Zn3SeTe2 (Cc)

The starting structure is a calculated one from the Alexandria database (agm005664255).

Method
We optimised the atoms and lattice with plane-wave HSE06 in our DFT code, keeping the symmetry. We then ran the hybrid HISS+SOC (our DFT code) on the result. For comparison we relaxed it with r2SCAN (our DFT code) and the machine-learned potential PET-OMat-S.

Computing times, on virtual CPUs of a shared AMD EPYC server
Method | k-points | One run
HSE06 (our DFT code) | 4×4×4 | 3 min on 4 CPUs
r2SCAN (our DFT code) | 4×4×4 | 2.8 min on 1 CPU
r2SCAN+D4 (our DFT code) | 4×4×4 | 76 s on 1 CPU
HISS+SOC (our DFT code) | 2×2×2 | 2.6 min on 4 CPUs
PET-OMat-S | n/a | under 1 s on 1 CPU
One run is the wall time to compute the 12-atom cell from scratch, at fixed geometry with those k-points, plus any analysis of its bands, orbitals and charges, which differs between methods. Semilocal runs correct the energies, forces and stresses of HISS+SOC (our DFT code) for a coarse k-mesh, and a single run's time leaves them out.

HISS is a doubly range-separated hybrid on PBE, with exact exchange only at middle range.

Structure
{"space_group": "Cc (No. 9)", "abc_angstrom": [7.344, 12.722, 7.34], "angles": [90, 109.41, 90], "sites": [["Zn", "4a", 0.0001, 0.0752, 0.0002], ["Zn", "4a", 0.4955, 0.74, 0.4822], ["Zn", "4a", 0.4733, 0.0834, 0.4813], ["Se", "4a", 0.1147, 0.0802, 0.3626], ["Te", "4a", 0.1153, 0.4155, 0.3635], ["Te", "4a", 0.1146, 0.2472, 0.8636]]}

Properties
Property | HSE06 | r2SCAN | HISS+SOC | PET-OMat-S
Band gap (eV) | 2.08 | 1.69 | 2.21 | n/a
Formation energy (eV/atom) | −0.690 | −0.645 | n/a | −0.543
Volume per atom (Å³) | 26.95 | 26.51 | n/a | 27.49
Bulk modulus (GPa) | n/a | n/a | n/a | 47
Harmonic-mean electron mass (m_e) | n/a | 0.115 | 0.127 | n/a
Harmonic-mean hole mass (m_e) | n/a | 0.25 | 0.28 | n/a

In HSE06 the gap is direct. Local-orbital LDA in the program CP2K disagrees on the band gap, giving 0.92 eV. The force field Stillinger-Weber disagrees on the bulk modulus, giving 69 GPa.

Stability
At 0 K, PBEsol in our DFT code finds no imaginary vibration at the zone centre.